Relaxed structures: MnAu4Mg3

Biaxial strain was applied to MnAu4Mg3 in the (001) plane. Positive strain is tensile. The atoms and the rest of the lattice relaxed, so that the only stress is the imposed one.

MnAu4Mg3 (I4/mmm), +0.75% biaxial strain in the (001) plane, spin-polarized, relaxed in PBEsol (VASP):
{"group": "I4/mmm", "cell": {"a": 4.593, "c": 12.781}, "sites": [["Au", "8g", 0, 0.5, 0.1216], ["Mg", "2b", 0, 0, 0.5], ["Mg", "4e", 0, 0, 0.2472], ["Mn", "2a", 0, 0, 0]]}

MnAu4Mg3 (I4/mmm), +0.75% biaxial strain in the (001) plane, spin-polarized, relaxed in r2SCAN (VASP):
{"group": "I4/mmm", "cell": {"a": 4.599, "c": 13.002}, "sites": [["Au", "8g", 0, 0.5, 0.1233], ["Mg", "2b", 0, 0, 0.5], ["Mg", "4e", 0, 0, 0.2486], ["Mn", "2a", 0, 0, 0]]}

MnAu4Mg3 (I4/mmm), +1.5% biaxial strain in the (001) plane, spin-polarized, relaxed in PBEsol (VASP):
{"group": "I4/mmm", "cell": {"a": 4.627, "c": 12.634}, "sites": [["Au", "8g", 0, 0.5, 0.1216], ["Mg", "2b", 0, 0, 0.5], ["Mg", "4e", 0, 0, 0.247], ["Mn", "2a", 0, 0, 0]]}

MnAu4Mg3 (I4/mmm), +1.5% biaxial strain in the (001) plane, spin-polarized, relaxed in r2SCAN (VASP):
{"group": "I4/mmm", "cell": {"a": 4.633, "c": 12.867}, "sites": [["Au", "8g", 0, 0.5, 0.1233], ["Mg", "2b", 0, 0, 0.5], ["Mg", "4e", 0, 0, 0.2483], ["Mn", "2a", 0, 0, 0]]}

MnAu4Mg3 (I4/mmm), +2.25% biaxial strain in the (001) plane, spin-polarized, relaxed in PBEsol (VASP):
{"group": "I4/mmm", "cell": {"a": 4.661, "c": 12.479}, "sites": [["Au", "8g", 0, 0.5, 0.1217], ["Mg", "2b", 0, 0, 0.5], ["Mg", "4e", 0, 0, 0.2467], ["Mn", "2a", 0, 0, 0]]}

MnAu4Mg3 (I4/mmm), +2.25% biaxial strain in the (001) plane, spin-polarized, relaxed in r2SCAN (VASP):
{"group": "I4/mmm", "cell": {"a": 4.667, "c": 12.726}, "sites": [["Au", "8g", 0, 0.5, 0.1233], ["Mg", "2b", 0, 0, 0.5], ["Mg", "4e", 0, 0, 0.2481], ["Mn", "2a", 0, 0, 0]]}

MnAu4Mg3 (I4/mmm), +2.25% biaxial strain in the (001) plane, other dimensions held, spin-polarized, relaxed in PBEsol (VASP):
{"group": "I4/mmm", "cell": {"a": 4.661, "c": 12.905}, "sites": [["Au", "8g", 0, 0.5, 0.1209], ["Mg", "2b", 0, 0, 0.5], ["Mg", "4e", 0, 0, 0.2469], ["Mn", "2a", 0, 0, 0]]}

MnAu4Mg3 (I4/mmm), +2.25% biaxial strain in the (001) plane, other dimensions held, spin-polarized, relaxed in r2SCAN (VASP):
{"group": "I4/mmm", "cell": {"a": 4.667, "c": 13.182}, "sites": [["Au", "8g", 0, 0.5, 0.1227], ["Mg", "2b", 0, 0, 0.5], ["Mg", "4e", 0, 0, 0.2484], ["Mn", "2a", 0, 0, 0]]}
